Trigonal WSi3C4 from first principles

WSi3C4 was modelled from MoSi3C4 (P3m1; itself made from SiC by substitution) by replacing Mo by W.

How was it computed?
GPAW relaxed the cell in PBE, with GPAW's PBE PAW data sets, plane waves to 550 eV, Gaussian smearing of 0.1 eV. A copy was also relaxed with the machine-learned potential MACE-MPA-0.

Computing times, on virtual CPUs of a shared server
Method | k-points | One run
PBE (GPAW) | 14×14×4 | 3.1 min on 2 CPUs
r2SCAN+rVV10 (VASP) | 14×14×4 | not given
MACE-MPA-0 | n/a | under 1 s on 1 CPU
One run is the wall time to compute the 8-atom cell from scratch, at fixed geometry with those k-points, plus any analysis of its bands, orbitals and charges, which differs between methods.

The density of states is a broadened average over interpolated bands, and can be 20% or more from the value at the Fermi level itself. The formation energy's elemental references include diamond-cubic C.

Where are the atoms?
The crystal is trigonal (P3m1). Its primitive cell in POSCAR format:
WSi3C4
1.0
3.1087 0 0
-1.5544 2.6922 0
0 0 10.6848
C Si W
4 3 1
Direct
0.6667 0.3333 0.7573
0.3333 0.6667 0.2331
0 0 0.521
0 0 0.995
0.6667 0.3333 0.9375
0 0 0.7004
0 0 0.1758
0.3333 0.6667 0.4318

What does the calculation predict?
Property | PBE | MACE-MPA-0
Formation energy (eV/atom) | 0.032 | −0.059
Volume per atom (Å³) | 11.18 | 11.02
Bulk modulus (GPa) | n/a | 204
Density of states at E_F (states/eV per atom) | 0.23 | n/a

It has no band gap in PBE, and the states at the Fermi level are mainly W d.

What is known of its stability?
At 0 K, MACE-MPA-0 finds no imaginary vibration in a supercell of 32 atoms. In PBE it is unstable against its elements.